Relaxed structures: WReO6

In WReO6, one W atom in 4 was replaced by Nb or Ta. All runs used one cell of 32 atoms, in which the atoms and the lattice relaxed.

Nb substituting for W in WReO6 (P4/mmm), 1 in 4, relaxed in PBE (VASP):
{"group": "I4/mmm", "cell": {"a": 7.647, "c": 15.323}, "sites": [["Nb", "2a", 0, 0, 0], ["O", "4e", 0, 0, 0.1302], ["O", "4e", 0, 0, 0.3738], ["O", "8g", 0, 0.5, 0.1274], ["O", "8i", 0, 0.2546, 0], ["O", "8j", 0, 0.2493, 0.5], ["O", "16n", 0, 0.2503, 0.251], ["Re", "4d", 0, 0.5, 0.25], ["Re", "4e", 0, 0, 0.2505], ["W", "2b", 0, 0, 0.5], ["W", "4c", 0, 0.5, 0]]}

Ta substituting for W in WReO6 (P4/mmm), 1 in 4, relaxed in PBE (VASP):
{"group": "I4/mmm", "cell": {"a": 7.65, "c": 15.323}, "sites": [["O", "4e", 0, 0, 0.13], ["O", "4e", 0, 0, 0.3737], ["O", "8g", 0, 0.5, 0.1275], ["O", "8i", 0, 0.2552, 0], ["O", "8j", 0, 0.2492, 0.5], ["O", "16n", 0, 0.2502, 0.2509], ["Re", "4d", 0, 0.5, 0.25], ["Re", "4e", 0, 0, 0.2507], ["Ta", "2a", 0, 0, 0], ["W", "2b", 0, 0, 0.5], ["W", "4c", 0, 0.5, 0]]}
